Relaxed structures from a DFT study of P on O's site in HfSiO4 (I41/amd)

They can include metastable forms and reference structures, such as a clean host or a free molecule. Learned potentials proposed many of the starting structures, and made any amorphous part.

A periodic cell (Hf16O63PSi16, charge +2, net moment 1 μB), relaxed in HSE06:
96
Lattice="6.5812 -6.5812 5.9708 6.5812 6.5812 5.9708 -6.5812 -6.5812 5.9708" pbc="T T T"
O 1.163 -1.613 2.592
O -1.271 -1.736 2.704
Si 0 -1.634 3.728
Hf 3.295 1.649 3.72
O 3.243 -2.853 4.134
O 3.289 -0.432 4.148
O 0.04 -2.843 4.809
O -0.022 -0.392 4.767
Hf -0.014 -4.921 5.247
Si 3.29 -1.65 5.222
O -2.105 -4.922 5.637
O 4.548 -4.74 5.557
O 2.091 1.629 5.637
O 4.513 1.629 5.632
O -4.552 -5.01 5.668
O 2.112 -5.015 5.695
O 2.089 -1.655 6.308
O 4.51 -1.694 6.298
Hf 6.646 4.677 6.612
Si -3.314 -4.937 6.721
Si 3.374 -4.836 6.65
Hf 0.001 -1.64 6.699
Hf 6.6 -1.634 6.704
Si 3.302 1.595 6.705
O -0.015 -6.134 7.121
O 0.018 -3.716 7.134
O 6.658 -3.704 7.101
O 6.569 0.383 7.149
O 6.58 2.751 7.128
P 5.619 -6.333 7.39
O 3.958 -6.194 7.566
O -3.306 -6.139 7.81
O -3.306 -3.716 7.779
O 3.32 0.397 7.79
O 3.275 2.793 7.808
O 3.272 -3.799 7.855
Hf 3.259 -8.383 8.201
Hf -3.293 -8.214 8.223
Si 0.017 -4.932 8.206
Hf 3.297 -1.647 8.209
Si 6.579 1.572 8.243
Si 6.488 -4.633 8.39
O -1.216 -8.224 8.617
O 1.218 -8.188 8.604
O 5.381 -1.693 8.643
O -1.203 -1.649 8.609
O 1.227 -1.63 8.602
O 7.805 -1.626 8.623
O 1.26 -5.016 9.251
O -1.192 -4.934 9.288
O 7.768 -4.878 9.31
O 5.361 1.64 9.3
O 7.788 1.626 9.318
O 5.32 -4.545 9.492
Si 0.001 -8.213 9.674
Si 0.018 -1.64 9.673
Si 6.604 -1.619 9.714
Hf 3.307 1.618 9.714
Hf 9.861 1.643 9.678
Hf 3.271 -4.859 9.858
O 3.301 -6.994 10.032
O 3.236 -9.446 10.121
O 9.833 -2.862 10.09
O 3.232 -2.829 10.148
O 3.312 -0.423 10.111
O 9.952 -0.426 10.156
O 0.039 -9.43 10.738
O 0.063 -2.912 10.706
O -0.012 -7.023 10.771
O 6.679 -2.8 10.83
O 0.021 -0.449 10.781
O 6.574 -0.397 10.777
Hf 0.029 -11.459 11.054
Si 3.29 -8.188 11.159
Hf -0.019 -5 11.174
Si 9.893 -1.674 11.187
Si 3.305 -1.61 11.206
Hf 6.594 -4.898 11.259
O 2.06 -4.935 11.639
O 4.484 -4.951 11.687
O 2.083 -8.174 12.245
O 4.505 -8.199 12.236
O 11.107 -1.867 12.248
O 2.088 -1.612 12.273
O 4.511 -1.637 12.277
O 8.708 -1.576 12.306
Si 3.262 -4.939 12.738
Hf 6.585 -1.615 12.673
O 6.601 -6.146 13.086
O 6.609 -3.706 13.105
O 3.256 -6.148 13.804
O 3.247 -3.713 13.784
Hf 3.299 -8.231 14.167
Si 6.594 -4.936 14.151
O 5.377 -4.934 15.214
O 7.806 -4.939 15.232

A periodic cell (Hf16O63PSi16, charge +1), relaxed in HSE06:
96
Lattice="6.5812 -6.5812 5.9708 6.5812 6.5812 5.9708 -6.5812 -6.5812 5.9708" pbc="T T T"
O 1.167 -1.582 2.589
O -1.262 -1.871 2.708
Si -0.021 -1.646 3.708
Hf 3.277 1.637 3.725
O 3.34 -2.903 4.146
O 3.278 -0.462 4.123
O 0.094 -2.844 4.808
O -0.055 -0.403 4.76
Hf 0.024 -4.91 5.242
Si 3.303 -1.67 5.21
O -4.451 -4.958 5.614
O -2.035 -4.925 5.648
O 2.262 -4.94 5.579
O 2.067 1.619 5.645
O 4.489 1.633 5.612
O 4.794 -5.267 6.1
O 4.516 -1.664 6.289
O 2.094 -1.641 6.283
Hf 6.612 4.727 6.607
Si -3.254 -4.941 6.713
Hf 0.013 -1.637 6.686
Hf 6.595 -1.585 6.699
Si 3.287 1.621 6.704
Si 3.285 -4.994 6.808
O 0.055 -6.125 7.12
P 5.871 -6.15 7.147
O 0.048 -3.721 7.115
O 6.559 0.42 7.132
O 6.574 2.776 7.102
O 6.701 -3.562 7.152
O -3.303 -6.152 7.784
O -3.3 -3.733 7.784
O 3.308 -3.736 7.796
O 3.329 0.414 7.782
O 3.275 2.822 7.791
O 3.174 -6.179 7.881
Hf 3.296 -8.282 8.22
Hf -3.296 -8.217 8.191
Si 0.009 -4.922 8.204
Hf 3.306 -1.648 8.203
Si 6.562 1.608 8.216
Si 6.519 -4.587 8.366
O -1.222 -8.201 8.605
O 1.209 -8.243 8.613
O -1.206 -1.671 8.592
O 1.226 -1.65 8.575
O 7.818 -1.572 8.645
O 5.382 -1.633 8.65
O -1.225 -4.945 9.253
O 1.202 -4.92 9.297
O 7.774 -4.868 9.323
O 7.786 1.641 9.275
O 5.377 1.65 9.302
O 5.338 -4.531 9.471
Si 0.016 -1.649 9.649
Hf 9.824 1.62 9.596
Si -0.008 -8.218 9.673
Si 6.606 -1.595 9.718
Hf 3.327 1.634 9.678
Hf 3.269 -4.93 9.758
O 3.23 -9.466 10.127
O 3.336 -7.024 10.129
O 9.841 -2.864 10.086
O 3.237 -2.848 10.116
O 3.304 -0.424 10.108
O 9.94 -0.425 10.126
O 0.001 -7.007 10.75
O 0.015 -2.896 10.707
O 0.037 -0.445 10.716
O -0.012 -9.421 10.756
O 6.663 -2.788 10.827
O 6.593 -0.378 10.785
Hf 0.157 -11.458 11.094
Si 3.299 -8.241 11.191
Hf -0.025 -4.971 11.154
Hf 6.563 -4.896 11.242
Si 9.872 -1.666 11.179
Si 3.299 -1.636 11.181
O 2.048 -4.955 11.605
O 4.477 -4.958 11.647
O 11.082 -1.782 12.242
O 4.514 -8.275 12.26
O 2.088 -8.201 12.267
O 2.086 -1.646 12.255
O 4.507 -1.64 12.261
O 8.674 -1.62 12.271
Si 3.253 -4.949 12.68
Hf 6.599 -1.622 12.681
O 6.539 -6.148 13.108
O 6.544 -3.718 13.116
O 3.265 -6.155 13.761
O 3.238 -3.73 13.75
Hf 3.298 -8.252 14.167
Si 6.548 -4.938 14.179
O 7.809 -4.949 15.204
O 5.358 -4.917 15.304

A periodic cell (Hf16O63PSi16, net moment 1 μB), relaxed in HSE06:
96
Lattice="6.5812 -6.5812 5.9708 6.5812 6.5812 5.9708 -6.5812 -6.5812 5.9708" pbc="T T T"
O -1.236 -1.834 2.674
O 1.231 -1.821 2.667
Si -0.001 -1.673 3.704
Hf 3.291 1.657 3.744
O 3.32 -2.858 4.147
O 3.271 -0.431 4.132
O -0.002 -0.403 4.724
O 0.004 -2.847 4.838
Si 3.293 -1.64 5.214
Hf -0.002 -4.918 5.254
O -4.512 -4.899 5.611
O 4.504 -4.887 5.604
O 4.514 1.629 5.636
O -2.091 -4.944 5.658
O 2.087 -4.946 5.658
O 2.093 1.62 5.675
O 2.081 -1.638 6.283
O 4.503 -1.622 6.292
Hf 6.588 4.619 6.618
Si -3.322 -4.93 6.714
Si 3.319 -4.928 6.712
Hf 0 -1.653 6.683
Hf 6.583 -1.61 6.688
Si 3.31 1.629 6.729
O -0.001 -6.142 7.131
O -0.001 -3.727 7.138
O 6.58 2.707 7.12
P 6.544 -6.233 7.223
O 6.591 -3.554 7.178
O 6.58 0.376 7.152
O -3.381 -6.143 7.794
O 3.385 -6.142 7.792
O -3.304 -3.72 7.79
O 3.301 -3.722 7.79
O 3.324 0.424 7.805
O 3.304 2.842 7.798
Hf -3.309 -8.241 8.207
Hf 3.31 -8.243 8.209
Si 0 -4.938 8.207
Hf 3.293 -1.647 8.207
Si 6.58 1.554 8.249
Si 6.58 -4.579 8.402
O -1.216 -8.219 8.608
O 1.216 -8.218 8.607
O -1.214 -1.677 8.579
O 1.215 -1.677 8.577
O 5.362 -1.616 8.661
O 7.803 -1.611 8.662
O -1.219 -4.965 9.272
O 1.219 -4.966 9.27
O 5.37 1.619 9.309
O 7.79 1.619 9.309
O 7.814 -4.652 9.427
O 5.349 -4.635 9.432
Si 0.001 -1.673 9.644
Si 0 -8.229 9.67
Hf 3.29 -4.923 9.72
Si 6.582 -1.602 9.724
Hf 3.291 1.646 9.709
Hf 9.868 1.647 9.703
O 3.255 -9.441 10.121
O 3.314 -7.012 10.101
O 3.26 -2.853 10.115
O 9.9 -2.853 10.114
O 3.263 -0.429 10.125
O 9.904 -0.429 10.127
O 0 -7.015 10.744
O 0.002 -2.934 10.691
O 0.002 -0.472 10.694
O 0 -9.419 10.755
O 6.587 -2.786 10.84
O 6.58 -0.392 10.796
Hf 0 -11.485 11.077
Si 3.288 -8.221 11.184
Hf 0.002 -5.001 11.162
Hf 6.581 -4.899 11.246
Si 3.283 -1.647 11.189
Si 9.883 -1.648 11.19
O 2.067 -4.954 11.608
O 4.489 -4.963 11.648
O 2.079 -8.198 12.262
O 4.501 -8.221 12.252
O 2.068 -1.708 12.258
O 11.098 -1.718 12.258
O 4.486 -1.626 12.273
O 8.679 -1.624 12.274
Si 3.27 -4.952 12.7
Hf 6.582 -1.627 12.683
O 6.581 -6.158 13.079
O 6.582 -3.725 13.103
O 3.258 -6.157 13.777
O 3.274 -3.736 13.767
Hf 3.288 -8.227 14.175
Si 6.581 -4.953 14.156
O 5.357 -4.95 15.208
O 7.805 -4.952 15.208

A periodic cell (Hf16O63PSi16, charge -1), relaxed in HSE06:
96
Lattice="6.5812 -6.5812 5.9708 6.5812 6.5812 5.9708 -6.5812 -6.5812 5.9708" pbc="T T T"
P 0.454 0.332 1.252
O -1.217 -1.777 2.645
O 1.269 -1.925 2.727
Si 0.012 -1.671 3.697
Hf 3.277 1.655 3.732
O 3.247 -0.43 4.123
O 3.358 -2.864 4.157
O 0.018 -0.41 4.732
O -0.04 -2.845 4.839
Hf 0.012 -4.917 5.242
Si 3.292 -1.637 5.208
O -4.424 -4.77 5.532
O 4.512 -4.921 5.603
O 4.512 1.623 5.63
O -2.052 -4.941 5.653
O 2.095 -4.937 5.654
O 2.092 1.612 5.679
O 2.077 -1.652 6.277
O 4.497 -1.592 6.29
Hf 6.53 4.717 6.621
Si -3.303 -4.93 6.699
Si 3.331 -4.935 6.708
Hf -0.003 -1.648 6.676
Hf 6.575 -1.623 6.692
Si 3.313 1.628 6.726
O 0.013 -6.144 7.136
O 0.011 -3.723 7.136
O 6.596 0.391 7.144
O 6.581 2.743 7.107
O 6.488 -3.561 7.191
O -3.235 -6.146 7.78
O 3.345 -6.143 7.793
O -3.308 -3.727 7.79
O 3.317 -3.719 7.777
O 3.322 0.424 7.806
O 3.312 2.85 7.786
Hf -3.322 -8.248 8.192
Hf 3.312 -8.229 8.201
Si 0.003 -4.934 8.208
Hf 3.294 -1.645 8.202
Si 6.598 1.584 8.231
Si 6.592 -4.673 8.359
O -1.217 -8.232 8.61
O 1.219 -8.227 8.616
O -1.222 -1.68 8.567
O 1.213 -1.676 8.58
O 5.351 -1.581 8.658
O 7.793 -1.627 8.655
O 1.224 -4.951 9.273
O -1.212 -4.946 9.277
O 5.385 1.629 9.294
O 7.807 1.631 9.299
O 5.356 -4.732 9.406
O 7.795 -4.571 9.467
Si -0.01 -1.676 9.639
Si -0.002 -8.239 9.679
Hf 3.304 -4.927 9.707
Si 6.571 -1.604 9.72
Hf 9.89 1.648 9.706
Hf 3.307 1.659 9.7
O 3.305 -9.414 10.084
O 3.303 -7.002 10.107
O 3.298 -2.856 10.085
O 9.903 -2.855 10.111
O 3.242 -0.431 10.141
O 9.878 -0.434 10.113
O -0.001 -7.012 10.742
O -0.02 -2.925 10.689
O -0.029 -0.475 10.689
O -0.001 -9.426 10.768
O 6.532 -2.781 10.841
O 6.593 -0.389 10.789
Hf 0.024 -11.519 11.146
Si 3.289 -8.22 11.177
Hf 0.005 -4.984 11.166
Hf 6.585 -4.892 11.232
Si 3.283 -1.67 11.187
Si 9.854 -1.648 11.182
O 4.494 -4.955 11.64
O 2.075 -4.944 11.606
O 2.086 -1.835 12.25
O 2.075 -8.22 12.254
O 4.495 -8.217 12.253
O 11.06 -1.695 12.255
O 4.494 -1.627 12.264
O 8.65 -1.635 12.263
Si 3.279 -4.952 12.697
Hf 6.567 -1.627 12.689
O 6.585 -6.162 13.079
O 6.588 -3.727 13.108
O 3.256 -6.169 13.761
O 3.315 -3.751 13.78
Hf 3.279 -8.233 14.17
Si 6.586 -4.958 14.164
O 5.36 -4.972 15.21
O 7.81 -4.957 15.214

A periodic cell (Hf16O63PSi16, charge +5), relaxed in DD-RSH-CAM:
96
Lattice="6.5812 -6.5812 5.9708 6.5812 6.5812 5.9708 -6.5812 -6.5812 5.9708" pbc="T T T"
O -1.211 -1.648 2.572
O 1.17 -1.626 2.595
Si -0.025 -1.683 3.685
Hf 3.452 1.375 3.84
O 3.255 -2.937 4.129
O 3.293 -0.57 4.154
O -0.012 -2.882 4.764
O 0.011 -0.484 4.774
Hf -0.033 -4.923 5.243
Si 3.277 -1.776 5.236
O 2.109 -4.984 5.609
O 2.093 1.532 5.612
O -4.653 -5.012 5.676
O 4.579 -4.965 5.674
O -2.19 -4.831 5.704
O 4.507 1.58 5.651
O 2.078 -1.714 6.303
O 4.494 -1.739 6.286
Hf 6.529 -1.558 6.643
Si 3.311 -4.978 6.695
Si -3.433 -4.943 6.722
Hf 0.036 -1.681 6.689
Si 3.274 1.59 6.724
Hf 6.548 4.758 6.692
O -0.04 -6.121 7.143
O 0.01 -3.727 7.114
O 6.607 0.422 7.123
O 6.574 2.793 7.131
O 6.846 -3.683 7.664
O 3.302 -6.195 7.751
O -3.278 -6.116 7.823
O 3.314 -3.781 7.787
O 3.283 0.396 7.798
O 3.271 2.805 7.777
P 6.52 -5.195 8.137
Hf -3.319 -8.282 8.17
Hf 3.258 -8.274 8.182
Si 0.006 -4.912 8.2
Hf 3.253 -1.669 8.219
Si 6.56 1.601 8.228
O 1.169 -8.249 8.648
O -1.211 -1.692 8.643
O 7.834 -1.66 8.612
O 1.184 -1.619 8.636
O 5.376 -1.52 8.559
O -1.23 -8.266 8.652
Si 8.063 -3.334 8.945
O 5.444 -5.099 9.223
O 7.822 -5.032 9.227
O 1.197 -4.958 9.277
O -1.206 -4.884 9.274
O 5.363 1.599 9.312
O 7.765 1.562 9.291
Hf 3.252 -4.968 9.646
Si -0.026 -8.261 9.727
Si 0.001 -1.652 9.724
Si 6.495 -1.541 9.665
Hf 3.283 1.625 9.678
Hf 9.823 1.624 9.683
O 9.447 -2.978 10.038
O 3.251 -9.453 10.091
O 3.302 -7.036 10.073
O 3.315 -2.858 10.087
O 9.872 -0.532 10.057
O 3.286 -0.439 10.135
O 6.864 -3.038 10.231
O -0.011 -9.447 10.844
O -0.057 -7.031 10.77
O 0.013 -2.884 10.772
Hf -0.033 -11.546 10.944
O -0.045 -0.471 10.857
O 6.522 -0.517 10.85
Si 3.27 -8.236 11.143
Hf 6.555 -5.064 11.225
Hf 0.045 -4.952 11.185
Si 3.283 -1.662 11.183
Si 9.749 -1.712 11.156
O 4.503 -4.91 11.545
O 2.089 -4.936 11.568
O 2.081 -8.177 12.243
O 4.499 -8.24 12.228
O 11.008 -1.815 12.16
O 2.068 -1.659 12.26
O 4.502 -1.703 12.257
O 8.578 -1.67 12.254
Si 3.298 -4.88 12.621
Hf 6.546 -1.58 12.816
O 6.569 -3.734 12.968
O 6.534 -6.16 13.061
O 3.316 -6.086 13.706
O 3.252 -3.727 13.735
O 2.852 -10.262 13.809
Hf 3.438 -8.034 14.033
Si 6.558 -4.913 14.08
O 5.355 -4.924 15.168
O 7.75 -4.929 15.174

A periodic cell (Hf16O63PSi16, charge +4, net moment 1 μB), relaxed in DD-RSH-CAM:
96
Lattice="6.5812 -6.5812 5.9708 6.5812 6.5812 5.9708 -6.5812 -6.5812 5.9708" pbc="T T T"
O 1.179 -1.667 2.591
O -1.204 -1.635 2.568
Si -0.015 -1.676 3.678
Hf 3.432 1.382 3.903
O 3.231 -2.928 4.116
O 3.313 -0.575 4.171
O -0.028 -2.876 4.763
O 0.027 -0.487 4.767
Hf -0.058 -4.92 5.248
Si 3.28 -1.784 5.24
O 4.442 -4.953 5.515
O 2.035 -4.974 5.621
O -4.683 -5.019 5.681
O -2.224 -4.842 5.712
O 2.128 1.522 5.723
O 4.542 1.582 5.696
O 4.499 -1.756 6.29
O 2.082 -1.715 6.31
Si 3.272 -4.974 6.659
Si -3.468 -4.949 6.745
Hf 0.03 -1.67 6.682
Hf 6.544 -1.576 6.66
Hf 6.559 4.756 6.696
Si 3.324 1.59 6.782
O -0.015 -3.723 7.119
O 6.613 0.412 7.131
O 6.573 2.788 7.13
O -0.061 -6.126 7.151
O 3.31 -6.192 7.718
O 6.874 -3.681 7.694
O -3.282 -6.125 7.835
P 6.209 -5.168 7.837
O 3.319 -3.781 7.761
O 3.328 0.391 7.845
O 3.311 2.813 7.82
Hf -3.317 -8.27 8.176
Hf 3.264 -8.27 8.184
Si -0.006 -4.913 8.206
Hf 3.26 -1.671 8.222
Si 6.55 1.597 8.23
O -1.21 -1.686 8.645
O 7.837 -1.685 8.623
O 1.188 -1.623 8.637
O 5.381 -1.522 8.565
O -1.224 -8.277 8.652
O 1.173 -8.255 8.651
Si 8.056 -3.4 8.966
O 5.419 -5.092 9.176
O 1.206 -4.96 9.263
O -1.197 -4.881 9.295
O 5.355 1.601 9.319
O 7.753 1.567 9.288
O 7.999 -4.961 9.434
Hf 3.275 -4.967 9.64
Si -0.024 -8.27 9.73
Si 0.002 -1.659 9.721
Si 6.507 -1.544 9.668
Hf 3.269 1.626 9.718
Hf 9.81 1.629 9.657
O 9.502 -2.93 10.044
O 3.248 -9.447 10.108
O 3.303 -7.037 10.064
O 3.318 -2.86 10.081
O 9.862 -0.505 10.057
O 3.282 -0.446 10.147
O 6.846 -3.019 10.266
O -0.019 -9.458 10.847
O -0.046 -7.041 10.774
O 0.025 -2.887 10.774
O 6.525 -0.507 10.847
Hf -0.087 -11.558 10.931
O -0.051 -0.476 10.851
Si 3.27 -8.226 11.151
Hf 6.631 -5.058 11.156
Hf 0.058 -4.962 11.179
Si 3.288 -1.67 11.186
Si 9.763 -1.692 11.155
O 4.531 -4.918 11.518
O 2.107 -4.938 11.561
O 2.077 -8.165 12.243
O 4.495 -8.231 12.235
O 11.02 -1.793 12.166
O 2.071 -1.667 12.257
O 4.508 -1.705 12.255
O 8.593 -1.66 12.261
Si 3.332 -4.889 12.604
Hf 6.553 -1.591 12.807
O 6.556 -6.165 13.042
O 6.587 -3.728 12.956
O 3.321 -6.096 13.692
O 3.273 -3.727 13.713
O 2.864 -10.246 13.796
Hf 3.424 -8.056 14.057
Si 6.575 -4.917 14.053
O 5.36 -4.927 15.13
O 7.749 -4.933 15.173

A periodic cell (Hf16O63PSi16, charge +3), relaxed in DD-RSH-CAM:
96
Lattice="6.5812 -6.5812 5.9708 6.5812 6.5812 5.9708 -6.5812 -6.5812 5.9708" pbc="T T T"
O 1.132 -1.579 2.556
Hf 3.29 1.64 3.717
Si 0.089 -1.546 3.767
O 3.271 -2.869 4.144
O 3.274 -0.458 4.143
O -0.035 -2.803 4.735
O 0.07 -0.363 4.827
Hf -0.002 -4.918 5.225
Si 3.295 -1.665 5.219
O -4.518 -4.996 5.644
O -2.095 -4.926 5.631
O 4.61 -4.882 5.61
O 2.102 1.649 5.647
O 4.507 1.617 5.624
O 2.155 -5.002 5.677
O 2.095 -1.681 6.295
O 4.506 -1.7 6.296
Hf 6.695 4.679 6.486
Si -3.299 -4.941 6.714
Si 3.402 -4.864 6.65
Hf 6.595 -1.657 6.729
Hf 0.002 -1.619 6.706
Si 3.309 1.596 6.702
O 0.008 -6.118 7.107
O 6.59 -3.851 7.094
O 0.024 -3.714 7.106
O 6.582 0.391 7.142
O 6.558 2.779 7.129
P 5.508 -6.56 7.641
O 3.901 -6.235 7.598
O -3.309 -6.142 7.795
O 3.301 -3.827 7.843
O -3.299 -3.733 7.779
O 3.323 0.404 7.783
O 3.296 2.79 7.809
Hf 3.15 -8.398 8.21
Hf -3.278 -8.22 8.223
Si 0.018 -4.919 8.188
Hf 3.302 -1.654 8.186
Si 6.589 1.584 8.224
Si 6.457 -4.716 8.419
O -1.22 -8.213 8.618
O 1.177 -8.206 8.612
O 5.396 -1.705 8.631
O 7.793 -1.66 8.614
O -1.195 -1.634 8.59
O 1.224 -1.611 8.585
O 5.334 -7.809 8.712
O 1.241 -5.001 9.248
O -1.187 -4.943 9.268
O 7.748 -4.897 9.318
O 5.38 1.644 9.285
O 7.786 1.637 9.306
O 5.315 -4.563 9.522
Si 0.018 -1.626 9.639
Si -0.03 -8.215 9.688
Si 6.604 -1.62 9.707
Hf 3.329 1.607 9.706
Hf 9.869 1.619 9.687
Hf 3.25 -4.845 9.876
O 3.302 -9.415 10.094
O 3.23 -6.995 10.056
O 9.854 -2.87 10.1
O 3.239 -2.814 10.131
O 3.332 -0.431 10.098
O 9.946 -0.459 10.163
O 0.024 -9.425 10.749
O 0.056 -2.903 10.656
O -0.016 -7.039 10.781
O 6.666 -2.78 10.831
O 0.028 -0.46 10.769
O 6.576 -0.397 10.759
Hf 0.059 -11.445 11.033
Si 3.283 -8.185 11.169
Hf -0.031 -5.016 11.158
Si 9.897 -1.695 11.201
Si 3.329 -1.609 11.187
Hf 6.599 -4.86 11.285
O 2.051 -4.913 11.65
O 4.461 -4.952 11.698
O 2.081 -8.227 12.247
O 4.496 -8.176 12.232
O 2.119 -1.623 12.248
O 11.087 -1.88 12.292
O 4.511 -1.636 12.27
O 8.7 -1.604 12.305
Si 3.25 -4.94 12.746
Hf 6.569 -1.598 12.659
O 6.595 -6.117 13.104
O 6.601 -3.694 13.113
O 3.242 -6.145 13.809
O 3.245 -3.723 13.791
Hf 3.296 -8.242 14.173
Si 6.595 -4.914 14.156
O 5.393 -4.917 15.224
O 7.809 -4.908 15.224

A periodic cell (Hf16O63PSi16, charge +2, net moment 1 μB), relaxed in DD-RSH-CAM:
96
Lattice="6.5812 -6.5812 5.9708 6.5812 6.5812 5.9708 -6.5812 -6.5812 5.9708" pbc="T T T"
O 1.155 -1.624 2.597
O -1.268 -1.733 2.712
Si -0.003 -1.639 3.728
Hf 3.293 1.65 3.721
O 3.249 -2.844 4.136
O 3.288 -0.439 4.149
O 0.035 -2.838 4.81
O -0.021 -0.404 4.767
Si 3.291 -1.648 5.22
Hf -0.011 -4.923 5.25
O -2.113 -4.926 5.64
O 4.546 -4.742 5.551
O 2.099 1.628 5.641
O 4.505 1.624 5.633
O -4.545 -4.998 5.666
O 2.126 -5.007 5.693
O 2.097 -1.655 6.304
O 4.502 -1.688 6.296
Si 3.384 -4.833 6.643
Hf 6.643 4.672 6.606
Si -3.316 -4.936 6.72
Hf 0.002 -1.643 6.698
Hf 6.599 -1.629 6.708
Si 3.303 1.592 6.705
O -0.006 -6.128 7.125
O 0.018 -3.726 7.134
O 6.647 -3.698 7.116
O 6.577 2.745 7.128
O 6.57 0.392 7.151
P 5.617 -6.329 7.388
O 3.973 -6.186 7.548
O -3.315 -6.131 7.807
O 3.283 -3.808 7.848
O -3.307 -3.724 7.779
O 3.318 0.404 7.788
O 3.281 2.783 7.806
Hf 3.262 -8.394 8.201
Hf -3.293 -8.213 8.227
Si 0.018 -4.933 8.206
Hf 3.297 -1.645 8.205
Si 6.579 1.574 8.242
Si 6.482 -4.625 8.397
O -1.207 -8.222 8.617
O 1.211 -8.199 8.606
O -1.195 -1.651 8.607
O 5.387 -1.684 8.648
O 1.221 -1.637 8.601
O 7.798 -1.624 8.628
O 1.251 -5.006 9.255
O -1.186 -4.937 9.284
O 7.756 -4.866 9.315
O 5.37 1.635 9.3
O 7.78 1.625 9.314
O 5.323 -4.552 9.497
Si 0.001 -8.213 9.674
Si 0.018 -1.644 9.669
Si 6.603 -1.615 9.715
Hf 3.31 1.615 9.716
Hf 9.861 1.643 9.682
Hf 3.268 -4.85 9.864
O 3.296 -6.999 10.038
O 3.24 -9.438 10.121
O 9.838 -2.858 10.094
O 3.237 -2.819 10.15
O 3.307 -0.431 10.115
O 9.946 -0.437 10.157
O 0.037 -9.42 10.737
O 0.057 -2.905 10.705
O -0.008 -7.029 10.768
O 6.669 -2.789 10.83
O 0.028 -0.458 10.768
O 6.576 -0.403 10.778
Hf 0.03 -11.451 11.043
Si 3.289 -8.188 11.16
Hf -0.024 -5.002 11.17
Si 9.892 -1.676 11.188
Si 3.304 -1.61 11.208
Hf 6.596 -4.898 11.258
O 2.067 -4.931 11.644
O 4.47 -4.946 11.69
O 2.09 -8.176 12.244
O 4.495 -8.2 12.236
O 11.099 -1.864 12.245
O 2.095 -1.624 12.272
O 4.501 -1.633 12.278
O 8.716 -1.588 12.305
Si 3.261 -4.939 12.741
Hf 6.585 -1.614 12.674
O 6.6 -6.139 13.085
O 6.608 -3.717 13.102
O 3.257 -6.14 13.804
O 3.248 -3.723 13.788
Si 6.596 -4.937 14.147
Hf 3.298 -8.232 14.171
O 5.388 -4.933 15.209
O 7.8 -4.936 15.226

A periodic cell (Hf16O63PSi16, charge +1), relaxed in DD-RSH-CAM:
96
Lattice="6.5812 -6.5812 5.9708 6.5812 6.5812 5.9708 -6.5812 -6.5812 5.9708" pbc="T T T"
O 1.159 -1.593 2.591
O -1.258 -1.867 2.712
Si -0.022 -1.651 3.708
Hf 3.276 1.639 3.726
O 3.337 -2.894 4.146
O 3.279 -0.469 4.124
O 0.087 -2.84 4.808
O -0.052 -0.414 4.759
Hf 0.019 -4.911 5.243
Si 3.303 -1.67 5.209
O -4.445 -4.952 5.611
O -2.044 -4.926 5.65
O 2.28 -4.941 5.585
O 2.076 1.621 5.649
O 4.483 1.632 5.614
O 4.797 -5.263 6.113
O 4.509 -1.662 6.286
O 2.101 -1.644 6.28
Hf 6.607 4.724 6.603
Si -3.257 -4.939 6.711
Hf 0.013 -1.64 6.684
Hf 6.595 -1.584 6.701
Si 3.288 1.621 6.705
Si 3.294 -4.995 6.814
O 0.053 -6.119 7.121
P 5.877 -6.14 7.139
O 0.046 -3.731 7.116
O 6.56 0.424 7.134
O 6.574 2.769 7.102
O 6.692 -3.556 7.164
O -3.304 -6.143 7.782
O -3.299 -3.74 7.782
O 3.312 -3.745 7.8
O 3.327 0.421 7.781
O 3.279 2.815 7.79
O 3.183 -6.171 7.884
Hf 3.297 -8.282 8.222
Hf -3.297 -8.215 8.19
Si 0.009 -4.924 8.203
Hf 3.305 -1.649 8.202
Si 6.564 1.607 8.213
Si 6.518 -4.575 8.375
O -1.214 -8.203 8.607
O 1.202 -8.243 8.613
O -1.199 -1.674 8.589
O 1.219 -1.655 8.573
O 5.389 -1.628 8.654
O 7.81 -1.572 8.65
O -1.218 -4.946 9.252
O 1.194 -4.923 9.295
O 7.767 -4.853 9.329
O 5.385 1.648 9.297
O 7.779 1.639 9.273
O 5.346 -4.533 9.477
Si 0.016 -1.655 9.644
Hf 9.82 1.62 9.592
Si -0.007 -8.218 9.673
Si 6.604 -1.591 9.72
Hf 3.331 1.633 9.677
Hf 3.267 -4.927 9.762
O 3.233 -9.458 10.128
O 3.33 -7.031 10.133
O 9.842 -2.856 10.087
O 3.24 -2.84 10.118
O 3.302 -0.431 10.11
O 9.935 -0.432 10.126
O 0 -7.015 10.748
O 0.014 -2.892 10.705
O 0.039 -0.457 10.704
O -0.007 -9.414 10.753
O 6.657 -2.777 10.826
O 6.592 -0.381 10.785
Hf 0.162 -11.456 11.084
Si 3.297 -8.241 11.192
Hf -0.025 -4.976 11.15
Hf 6.563 -4.896 11.244
Si 9.871 -1.665 11.178
Si 3.297 -1.637 11.181
O 2.055 -4.953 11.607
O 4.468 -4.956 11.649
O 11.073 -1.78 12.238
O 4.505 -8.273 12.259
O 2.094 -8.202 12.267
O 2.09 -1.653 12.253
O 4.497 -1.638 12.26
O 8.681 -1.621 12.268
Si 3.252 -4.948 12.681
Hf 6.598 -1.621 12.68
O 6.542 -6.142 13.107
O 6.546 -3.727 13.115
O 3.238 -3.739 13.75
O 3.262 -6.147 13.76
Hf 3.298 -8.253 14.167
Si 6.551 -4.94 14.174
O 7.803 -4.947 15.2
O 5.367 -4.918 15.296
